Relaxed structures: Y4AgIn

In Y4AgIn, every In atom was replaced by Zn, Ga or Cd. Each began in the structure of Y4AgIn, and the atoms and the lattice relaxed within its symmetry.

Y4AgIn (P4/mmm), relaxed in LDA (VASP):
{"group": "P4/mmm", "cell": {"a": 3.455, "c": 12.974}, "sites": [["Ag", "1a", 0, 0, 0], ["In", "1d", 0.5, 0.5, 0.5], ["Y", "2g", 0, 0, 0.3404], ["Y", "2h", 0.5, 0.5, 0.1429]]}

Y4AgZn (P4/mmm), relaxed in LDA (VASP):
{"group": "P4/mmm", "cell": {"a": 3.47, "c": 12.186}, "sites": [["Ag", "1a", 0, 0, 0], ["Y", "2g", 0, 0, 0.3596], ["Y", "2h", 0.5, 0.5, 0.1502], ["Zn", "1d", 0.5, 0.5, 0.5]]}

Y4AgGa (P4/mmm), relaxed in PBEsol (our DFT code):
{"group": "P4/mmm", "cell": {"a": 3.494, "c": 12.615}, "sites": [["Ag", "1a", 0, 0, 0], ["Ga", "1d", 0.5, 0.5, 0.5], ["Y", "2g", 0, 0, 0.3571], ["Y", "2h", 0.5, 0.5, 0.148]]}

Y4AgGa (P4/mmm), relaxed in LDA (VASP):
{"group": "P4/mmm", "cell": {"a": 3.439, "c": 12.498}, "sites": [["Ag", "1a", 0, 0, 0], ["Ga", "1d", 0.5, 0.5, 0.5], ["Y", "2g", 0, 0, 0.3566], ["Y", "2h", 0.5, 0.5, 0.1485]]}

Y4AgCd (P4/mmm), relaxed in PBEsol (our DFT code):
{"group": "P4/mmm", "cell": {"a": 3.56, "c": 12.619}, "sites": [["Ag", "1a", 0, 0, 0], ["Cd", "1d", 0.5, 0.5, 0.5], ["Y", "2g", 0, 0, 0.3446], ["Y", "2h", 0.5, 0.5, 0.144]]}

Y4AgCd (P4/mmm), relaxed in LDA (VASP):
{"group": "P4/mmm", "cell": {"a": 3.508, "c": 12.452}, "sites": [["Ag", "1a", 0, 0, 0], ["Cd", "1d", 0.5, 0.5, 0.5], ["Y", "2g", 0, 0, 0.3443], ["Y", "2h", 0.5, 0.5, 0.1446]]}

Y4AgCd (P4/mmm), held on the lattice of Y4AgIn, relaxed in r2SCAN (our DFT code):
{"group": "P4/mmm", "cell": {"a": 3.583, "c": 13.193}, "sites": [["Ag", "1a", 0, 0, 0], ["Cd", "1d", 0.5, 0.5, 0.5], ["Y", "2g", 0, 0, 0.3467], ["Y", "2h", 0.5, 0.5, 0.141]]}

Y4AgCd (P4/mmm), held on the lattice of Y4AgIn, relaxed in PBEsol (our DFT code):
{"group": "P4/mmm", "cell": {"a": 3.519, "c": 13.016}, "sites": [["Ag", "1a", 0, 0, 0], ["Cd", "1d", 0.5, 0.5, 0.5], ["Y", "2g", 0, 0, 0.3439], ["Y", "2h", 0.5, 0.5, 0.1434]]}

Y4AgCd (P4/mmm), held on the lattice of Y4AgIn, relaxed in LDA (VASP):
{"group": "P4/mmm", "cell": {"a": 3.454, "c": 12.976}, "sites": [["Ag", "1a", 0, 0, 0], ["Cd", "1d", 0.5, 0.5, 0.5], ["Y", "2g", 0, 0, 0.3435], ["Y", "2h", 0.5, 0.5, 0.1441]]}
